Crystal record: Pb2Cd6Se4Te3S (Fmm2)

This crystal was built from PbCd3Se2Te2 (Pmm2; itself made from Cd2SeTe by substitution) by replacing 25% of the Te by S in an ordered pattern.

HSE06: hybrid DFT (VASP), gave the structure
r2SCAN: meta-GGA DFT (VASP), relaxed for itself
PET-OMat-S: machine-learned potential, relaxed for itself

Computing times, on virtual CPUs of a shared AMD EPYC server
Method | k-points | One run
HSE06 (VASP) | 2×2×2 | not given
r2SCAN (VASP) | 4×4×4 | not given
TASK (GPAW) | 4×4×4 | 37 min on 8 CPUs
HLE17 (VASP) | 4×4×4 | not given
PET-OMat-S | n/a | under 1 s on 1 CPU
One run is the wall time to compute the 16-atom cell from scratch, at fixed geometry with those k-points, plus any analysis of its bands, orbitals and charges, which differs between methods. Semilocal runs correct the energies, forces and stresses of HSE06 (VASP) for a coarse k-mesh, and a single run's time leaves them out.

A machine-learned potential finds that this structure, once disturbed, distorts and gains at least 9 meV per atom. Spin-orbit coupling is left out of the properties listed below, though the crystal holds Pb and Te. The formation energy's elemental references include the S8 molecule. The HSE06 k-mesh is coarse, which can put its gap about 0.1 eV off.

data_Pb2Cd6Se4Te3S
_symmetry_space_group_name_H-M 'Fmm2'
_symmetry_Int_Tables_number 42
_cell_length_a 8.98
_cell_length_b 9.062
_cell_length_c 26.201
_cell_angle_alpha 90
_cell_angle_beta 90
_cell_angle_gamma 90
loop_
_atom_site_label
_atom_site_fract_x
_atom_site_fract_y
_atom_site_fract_z
Se1 0.25 0.25 0.0007
Se2 0.25 0.25 0.2418
Cd1 0 0.2625 0.4447
Cd2 0.2519 0 0.0562
Cd3 0 0.248 0.1852
S1 0 0 0.894
Te1 0 0 0.381
Te2 0 0 0.6218
Te3 0 0 0.1206
Pb1 0.2791 0 0.3126

Property | Method and value
Band gap (eV) | HSE06 gives 1.56, r2SCAN gives 1.20
Formation energy (eV/atom) | HSE06 gives −0.572, r2SCAN gives −0.582, PET-OMat-S gives −0.484
Volume per atom (Å³) | HSE06 gives 33.31, r2SCAN gives 33.17, PET-OMat-S gives 34.24
Harmonic-mean electron mass (m_e) | r2SCAN gives 0.265

In HSE06 the gap is indirect. TASK in the program GPAW disagrees on the band gap, giving 2.03 eV.

At 0 K, PET-OMat-S finds it unstable against strain.